Crystal record: VSnS3Se (Cm)

The starting structure is that of SnS2 (P-3m1), with 1/2 of the Sn replaced by V and 1/4 of the S replaced by Se in one ordered arrangement.

Structure relaxed by PBE+D3(BJ) in the program VASP.

Computing times, on virtual CPUs of a shared server
Method | k-points | One run
PBE+D3(BJ) (VASP) | 11×7×11 | 2.9 min on 16 CPUs
One run is the wall time to compute the 6-atom cell from scratch, at fixed geometry with those k-points, plus any analysis of its bands, orbitals and charges, which differs between methods.

The density of states is a broadened average over interpolated bands, and can be 20% or more from the value at the Fermi level itself. The formation energy's elemental references include the S8 molecule. The spins were started parallel, and another order may lie lower. The k-mesh alone can make changes of about 3% in the density of states, so its trend here is hardly resolved.

The crystal is monoclinic (Cm). Its primitive cell in extended XYZ format, in Å:
6
Lattice="0 3.461 0 -2.8247 0 5.7144 3.541 -1.7305 5.4828" pbc="T T T"
S -0.066 0 9.769
S -0.671 0 4.608
S 0.796 1.73 1.501
V -2.698 0 5.74
Se 1.312 1.73 6.466
Sn 2.063 0 8.364

Method | Formation energy (eV/atom) | Spin moment per atom (μB) | Volume per atom (Å³) | Density of states at E_F (states/eV per atom)
PBE+D3(BJ) | −0.581 | 0.12 | 20.61 | 0.49

It has no band gap in PBE+D3(BJ), and the states at the Fermi level are mainly V d.